Relaxed structures: SnGeO4

Films of SnGeO4 with (010) faces were cut to different thicknesses. Each has the bulk's composition, and bare surfaces. Indices refer to the conventional cell of the ordered crystal (P21/c). On the tetragonal axes of the simpler crystal in which Ge and Sn aren't told apart, (010) is of the type {100}. The in-plane lattice was held at the bulk's, and all atoms relaxed.

The (010) surface of SnGeO4 (P21/c), 4.7 Å film, relaxed in PBE (VASP):
12
Lattice="5.5557 -0.0007 0 -2.1153 5.1207 0 0 0 17.2843" pbc="T T F"
O 1.56 0.998 6.481
O 3.201 3.277 6.454
Sn -1.975 5.016 7.425
Ge 1.944 2.456 7.515
O 1.668 4.308 8.137
O 0.087 1.866 8.296
O 2.864 1.866 8.988
O -1.11 4.308 9.147
Ge -0.834 2.456 9.769
Sn 0.803 5.016 9.859
O 4.338 0.997 10.803
O 0.424 3.278 10.831

The (010) surface of SnGeO4 (P21/c), 7.0 Å film, relaxed in PBE (VASP):
18
Lattice="5.5557 -0.0007 0 -2.1153 5.1207 0 0 0 19.6316" pbc="T T F"
O 3.115 3.399 6.446
O 1.486 1.103 6.482
Sn 0.052 0.015 7.43
Ge 1.862 2.56 7.51
O 1.623 4.361 8.171
O 0.043 1.933 8.365
O 2.897 1.89 8.904
O -1.076 4.317 9.048
Sn 2.778 0 9.816
Ge -1.058 2.56 9.816
O 4.516 0.803 10.584
O 0.544 3.23 10.728
O 3.397 3.187 11.266
O 1.817 0.759 11.46
Ge 1.578 2.56 12.122
Sn 3.389 5.105 12.201
O 1.954 4.017 13.15
O 0.325 1.721 13.186

The (010) surface of SnGeO4 (P21/c), 9.4 Å film, relaxed in PBE (VASP):
24
Lattice="5.5557 -0.0007 0 -2.1153 5.1207 0 0 0 21.979" pbc="T T F"
O 3.148 3.348 6.437
O 1.524 1.047 6.475
Sn -2.028 5.083 7.421
Ge 1.908 2.5 7.512
O 1.671 4.302 8.184
O 0.1 1.88 8.365
O 2.958 1.824 8.885
O -1.047 4.27 9.048
Ge -1 2.514 9.801
Sn 0.703 5.058 9.829
O 4.506 0.807 10.615
O 0.528 3.208 10.772
O 3.305 3.208 11.207
O 1.728 0.808 11.363
Ge 1.778 2.514 12.178
Sn -2.075 5.058 12.15
O 1.731 4.27 12.931
O 0.18 1.824 13.094
O 2.878 1.879 13.614
O -1.106 4.303 13.795
Ge -0.87 2.5 14.467
Sn 0.75 5.083 14.558
O 4.302 1.047 15.504
O 0.37 3.348 15.542
